Relaxed structures: ZnBi2O6

In ZnBi2O6, every Zn atom was replaced by Mg, Cu or Cd. Each began in the structure of ZnBi2O6, and the atoms and the lattice relaxed within its symmetry.

ZnBi2O6 (C2), unstable to distortion according to a learned potential, relaxed in r2SCAN (VASP):
{"group": "C2", "cell": {"a": 10.843, "b": 4.048, "c": 5.832, "beta": 113.92}, "sites": [["Bi", "4c", 0.1721, 0.9952, 0.6605], ["O", "4c", 0.0087, 0.9946, 0.2821], ["O", "4c", 0.1618, 0.48, 0.0131], ["O", "4c", 0.1964, 0.494, 0.56], ["Zn", "2a", 0, 0.2806, 0]]}

MgBi2O6 (C2/m), unstable to distortion according to a learned potential, relaxed in r2SCAN (VASP):
{"group": "C2/m", "cell": {"a": 12.335, "b": 3.514, "c": 5.484, "beta": 114.42}, "sites": [["Bi", "4i", 0.1547, 0, 0.6998], ["Mg", "2b", 0, 0.5, 0], ["O", "4i", 0.0079, 0, 0.2612], ["O", "4i", 0.1667, 0.5, 0.0041], ["O", "4i", 0.1835, 0.5, 0.532]]}

MgBi2O6 (C2/m), unstable to distortion according to a learned potential, relaxed in PBEsol (VASP):
{"group": "C2/m", "cell": {"a": 12.449, "b": 3.507, "c": 5.456, "beta": 114.97}, "sites": [["Bi", "4i", 0.1541, 0, 0.6973], ["Mg", "2b", 0, 0.5, 0], ["O", "4i", 0.008, 0, 0.261], ["O", "4i", 0.166, 0.5, 0.9988], ["O", "4i", 0.1845, 0.5, 0.5265]]}

CuBi2O6 (C2), spin-polarized, relaxed in PBEsol (VASP):
{"group": "C2", "cell": {"a": 10.901, "b": 4.04, "c": 5.726, "beta": 111.95}, "sites": [["Bi", "4c", 0.1724, 0.0276, 0.6696], ["Cu", "2a", 0, 0.2789, 0], ["O", "4c", 0.014, 0.0064, 0.2802], ["O", "4c", 0.1608, 0.4103, 0.999], ["O", "4c", 0.1933, 0.5202, 0.5507]]}

CdBi2O6 (C2/m), relaxed in r2SCAN (VASP):
{"group": "C2/m", "cell": {"a": 12.73, "b": 3.517, "c": 5.686, "beta": 113.37}, "sites": [["Bi", "4i", 0.1522, 0.5, 0.6061], ["Cd", "2a", 0, 0, 0], ["O", "4i", 0.0017, 0.5, 0.73], ["O", "4i", 0.1729, 0, 0.347], ["O", "4i", 0.1796, 0, 0.8284]]}

CdBi2O6 (C2/m), relaxed in PBEsol (VASP):
{"group": "C2/m", "cell": {"a": 12.732, "b": 3.515, "c": 5.66, "beta": 113.6}, "sites": [["Bi", "4i", 0.1527, 0.5, 0.609], ["Cd", "2a", 0, 0, 0], ["O", "4i", 0.0034, 0.5, 0.7329], ["O", "4i", 0.1713, 0, 0.3492], ["O", "4i", 0.1831, 0, 0.8366]]}

CdBi2O6 (C2), held on the lattice of ZnBi2O6, relaxed in r2SCAN (VASP):
{"group": "C2", "cell": {"a": 10.845, "b": 4.047, "c": 5.832, "beta": 113.92}, "sites": [["Bi", "4c", 0.1688, 0.9531, 0.6542], ["Cd", "2a", 0, 0.3446, 0], ["O", "4c", 0.0089, 0.9602, 0.2815], ["O", "4c", 0.178, 0.5563, 0.0172], ["O", "4c", 0.1872, 0.4621, 0.5403]]}

CdBi2O6 (C2), held on the lattice of ZnBi2O6, relaxed in PBEsol (VASP):
{"group": "C2", "cell": {"a": 10.962, "b": 4.002, "c": 5.746, "beta": 113.79}, "sites": [["Bi", "4c", 0.1679, 0.9466, 0.6606], ["Cd", "2a", 0, 0.3671, 0], ["O", "4c", 0.0094, 0.9605, 0.2772], ["O", "4c", 0.1767, 0.5576, 0.005], ["O", "4c", 0.1863, 0.4558, 0.5337]]}
